Relaxed structures: ZrN

Shear strain was applied to ZrN between [001] and [110]. The strain is the decrease of the right angle between them, in hundredths of a radian. Only the atoms relaxed in the strained cells.

ZrN (Fm-3m), relaxed in optPBE-vdW (VASP):
{"group": "Fm-3m", "cell": {"a": 4.61}, "sites": [["N", "4b", 0, 0, 0.5], ["Zr", "4a", 0, 0, 0]]}

ZrN (Fm-3m), +2.25% shear strain between [001] and [110], relaxed in optPBE-vdW (VASP):
{"group": "C2/m", "cell": {"a": 5.586, "b": 3.26, "c": 3.26, "beta": 124.4}, "sites": [["N", "2d", 0, 0.5, 0.5], ["Zr", "2a", 0, 0, 0]]}

ZrN (Fm-3m), +2.25% shear strain between [001] and [110], relaxed in rSCAN (VASP):
{"group": "C2/m", "cell": {"a": 5.552, "b": 3.24, "c": 3.24, "beta": 124.4}, "sites": [["N", "2d", 0, 0.5, 0.5], ["Zr", "2a", 0, 0, 0]]}

ZrN (Fm-3m), +2.25% shear strain between [001] and [110], relaxed in HISS (our DFT code):
{"group": "C2/m", "cell": {"a": 5.519, "b": 3.221, "c": 3.221, "beta": 124.4}, "sites": [["N", "2d", 0, 0.5, 0.5], ["Zr", "2a", 0, 0, 0]]}

ZrN (Fm-3m), +2.25% shear strain between [001] and [110], relaxed in HSE06 (our DFT code):
{"group": "C2/m", "cell": {"a": 5.528, "b": 3.226, "c": 3.226, "beta": 124.4}, "sites": [["N", "2d", 0, 0.5, 0.5], ["Zr", "2a", 0, 0, 0]]}

ZrN (Fm-3m), +2.25% shear strain between [001] and [110], relaxed in AM05 (SIESTA):
{"group": "C2/m", "cell": {"a": 5.524, "b": 3.224, "c": 3.224, "beta": 124.4}, "sites": [["N", "2d", 0, 0.5, 0.5], ["Zr", "2a", 0, 0, 0]]}

ZrN (Fm-3m), +4.5% shear strain between [001] and [110], relaxed in r2SCAN (our DFT code):
{"group": "C2/m", "cell": {"a": 5.498, "b": 3.243, "c": 3.244, "beta": 123.54}, "sites": [["N", "2d", 0, 0.5, 0.5], ["Zr", "2a", 0, 0, 0]]}

ZrN (Fm-3m), +4.5% shear strain between [001] and [110], relaxed in PBEsol (VASP):
{"group": "C2/m", "cell": {"a": 5.46, "b": 3.221, "c": 3.221, "beta": 123.54}, "sites": [["N", "2d", 0, 0.5, 0.5], ["Zr", "2a", 0, 0, 0]]}

ZrN (Fm-3m), +4.5% shear strain between [001] and [110], relaxed in optPBE-vdW (VASP):
{"group": "C2/m", "cell": {"a": 5.526, "b": 3.26, "c": 3.261, "beta": 123.54}, "sites": [["N", "2d", 0, 0.5, 0.5], ["Zr", "2a", 0, 0, 0]]}

ZrN (Fm-3m), +4.5% shear strain between [001] and [110], relaxed in rSCAN (VASP):
{"group": "C2/m", "cell": {"a": 5.492, "b": 3.24, "c": 3.24, "beta": 123.54}, "sites": [["N", "2d", 0, 0.5, 0.5], ["Zr", "2a", 0, 0, 0]]}

ZrN (Fm-3m), +4.5% shear strain between [001] and [110], relaxed in HISS (our DFT code):
{"group": "C2/m", "cell": {"a": 5.46, "b": 3.221, "c": 3.222, "beta": 123.54}, "sites": [["N", "2d", 0, 0.5, 0.5], ["Zr", "2a", 0, 0, 0]]}

ZrN (Fm-3m), +4.5% shear strain between [001] and [110], relaxed in HSE06 (our DFT code):
{"group": "C2/m", "cell": {"a": 5.469, "b": 3.226, "c": 3.227, "beta": 123.54}, "sites": [["N", "2d", 0, 0.5, 0.5], ["Zr", "2a", 0, 0, 0]]}

ZrN (Fm-3m), +4.5% shear strain between [001] and [110], relaxed in AM05 (SIESTA):
{"group": "C2/m", "cell": {"a": 5.465, "b": 3.224, "c": 3.224, "beta": 123.54}, "sites": [["N", "2d", 0, 0.5, 0.5], ["Zr", "2a", 0, 0, 0]]}

ZrN (Fm-3m), +6.75% shear strain between [001] and [110], relaxed in r2SCAN (our DFT code):
{"group": "C2/m", "cell": {"a": 5.439, "b": 3.243, "c": 3.245, "beta": 122.67}, "sites": [["N", "2d", 0, 0.5, 0.5], ["Zr", "2a", 0, 0, 0]]}

ZrN (Fm-3m), +6.75% shear strain between [001] and [110], relaxed in PBEsol (VASP):
{"group": "C2/m", "cell": {"a": 5.401, "b": 3.221, "c": 3.222, "beta": 122.67}, "sites": [["N", "2d", 0, 0.5, 0.5], ["Zr", "2a", 0, 0, 0]]}

ZrN (Fm-3m), +6.75% shear strain between [001] and [110], relaxed in optPBE-vdW (VASP):
{"group": "C2/m", "cell": {"a": 5.467, "b": 3.26, "c": 3.262, "beta": 122.67}, "sites": [["N", "2d", 0, 0.5, 0.5], ["Zr", "2a", 0, 0, 0]]}

ZrN (Fm-3m), +6.75% shear strain between [001] and [110], relaxed in rVV10 (our DFT code):
{"group": "C2/m", "cell": {"a": 5.489, "b": 3.273, "c": 3.275, "beta": 122.67}, "sites": [["N", "2d", 0, 0.5, 0.5], ["Zr", "2a", 0, 0, 0]]}

ZrN (Fm-3m), +6.75% shear strain between [001] and [110], relaxed in rSCAN (VASP):
{"group": "C2/m", "cell": {"a": 5.433, "b": 3.24, "c": 3.241, "beta": 122.67}, "sites": [["N", "2d", 0, 0.5, 0.5], ["Zr", "2a", 0, 0, 0]]}

ZrN (Fm-3m), +6.75% shear strain between [001] and [110], relaxed in HISS (our DFT code):
{"group": "C2/m", "cell": {"a": 5.401, "b": 3.221, "c": 3.223, "beta": 122.67}, "sites": [["N", "2d", 0, 0.5, 0.5], ["Zr", "2a", 0, 0, 0]]}

ZrN (Fm-3m), +6.75% shear strain between [001] and [110], relaxed in HSE06 (our DFT code):
{"group": "C2/m", "cell": {"a": 5.41, "b": 3.226, "c": 3.228, "beta": 122.67}, "sites": [["N", "2d", 0, 0.5, 0.5], ["Zr", "2a", 0, 0, 0]]}

ZrN (Fm-3m), +6.75% shear strain between [001] and [110], relaxed in AM05 (SIESTA):
{"group": "C2/m", "cell": {"a": 5.406, "b": 3.224, "c": 3.225, "beta": 122.67}, "sites": [["N", "2d", 0, 0.5, 0.5], ["Zr", "2a", 0, 0, 0]]}
